Crystal record: CuCd5 (P4/mmm)

This crystal was built from AgIn5 (P4/mmm) by replacing In by Cd, then replacing Ag by Cu.

r2SCAN: meta-GGA DFT (VASP), gave the structure
PBEsol: plane-wave DFT (GPAW), relaxed for itself
PET-OMat-S: machine-learned potential, relaxed for itself

Computing times, on virtual CPUs of a shared AMD EPYC server
Method | k-points | One run
r2SCAN (VASP) | 13×13×3 | not given
r2SCAN (GPAW) | 13×13×3 | 5 min on 2 CPUs
PBEsol (GPAW) | 13×13×3 | 1.7 min on 2 CPUs
PET-OMat-S | n/a | under 1 s on 1 CPU
One run is the wall time to compute the 6-atom cell from scratch, at fixed geometry with those k-points, plus any analysis of its bands, orbitals and charges, which differs between methods.

The density of states is a broadened average over interpolated bands, and can be 20% or more from the value at the Fermi level itself. The k-mesh alone can make changes of about 3% in the density of states, so its trend here is hardly resolved.

The crystal is tetragonal (P4/mmm). Its primitive cell in POSCAR format:
CuCd5
1.0
3.0994 0 0
0 3.0994 0
0 0 12.3377
Cu Cd
1 5
Direct
0 0 0
0.5 0.5 0.5
0 0 0.3185
0 0 0.6815
0.5 0.5 0.1355
0.5 0.5 0.8645

At 0 K, PET-OMat-S finds almost no stiffness against one strain. In r2SCAN it is unstable against its elements.

Property | Method and value
Formation energy (eV/atom) | r2SCAN gives 0.060, PBEsol gives 0.045, PET-OMat-S gives 0.034
Volume per atom (Å³) | r2SCAN gives 19.75, PBEsol gives 18.84, PET-OMat-S gives 20.45
Density of states within 0.4 eV of E_F (states/eV per atom) | r2SCAN gives 0.34, PBEsol gives 0.35

It has no band gap in r2SCAN, and the states at the Fermi level are mainly Cd s and Cd p.